Computed properties of YAuP2 (I-4m2)

YAuP2 was derived from YNiP2 (I-4m2) by replacing Ni by Au.

How was it computed?
r2SCAN: meta-GGA DFT, gave the structure
HSE06: hybrid DFT, relaxed for itself

Computing times, on virtual CPUs of a shared AMD EPYC server
Method | k-points | One run
r2SCAN | 11×11×11 | 44 s on 1 CPU
r2SCAN+rVV10 | 11×11×11 | 28 s on 1 CPU
HSE06 | 9×9×9 | 46 s on 6 CPUs
One run is the wall time to compute the 4-atom cell from scratch, at fixed geometry with those k-points, plus any analysis of its bands, orbitals and charges, which differs between methods.

The formation energy's elemental references include orthorhombic P. The plasma energy is the unscreened one, from the bands' slopes on the Fermi surface, which was sampled on a fine grid of its own, and not on the k-mesh. It is not the plasmon's energy, which is shifted by transitions between bands. Among metals that have been measured, Drude fits to optical data mostly come within 10% of such values for simple and noble metals. They are up to about 40% lower for transition metals and their compounds, and lower still for strongly correlated ones. The mean over directions is a root mean square. Spin-orbit coupling can matter with Au: in tests on metals with 5d elements, it lowered the plasma energy by 5% typically and 17% at most. The product ρλ of resistivity and mean free path follows from the Fermi surface alone, which was sampled on a fine grid of its own, and not on the k-mesh. It assumes one mean free path λ for all electrons, and gives neither ρ nor λ by itself. The smaller it is, the less resistivity a thin film's or wire's surfaces add. As a guide to real films it is rough: among metals that have been measured, fits to resistivity against thickness match it for some, and are larger for most, at times tenfold. The mean over directions is a harmonic one. Spin-orbit coupling can matter with Au: in tests on W and Pt, it raised ρλ by 10 to 25%. HSE06 tends to make a metal's bands too wide and its moments too large, so a GGA is often nearer to measurement.

What does the calculation predict?
Property | r2SCAN | HSE06
Formation energy (eV/atom) | −0.832 | −0.799
Volume per atom (Å³) | 19.92 | 19.84
Drude plasma energy (mean over directions), in eV | 3.20 | n/a
Resistivity times mean free path, ρλ (mean over directions), in 10⁻¹⁶ Ω m² | 31.9 | n/a

It has no band gap in r2SCAN. It has none in HSE06 either.

What is known of its stability?
At 0 K, PBEsol in a DFT program finds it unstable, with imaginary vibration at the zone centre (down to 46i cm⁻¹).

Where are the atoms?
The crystal is tetragonal (I-4m2). Its primitive cell in fractional coordinates:
a, b, c = 3.981, 3.981, 5.763 Å; α, β, γ = 110.2°, 69.8°, 90°
P 0.3912 0.6088 0.2175
P 0.6088 0.3912 0.7825
Au 0.25 0.25 0.5
Y 0 0 0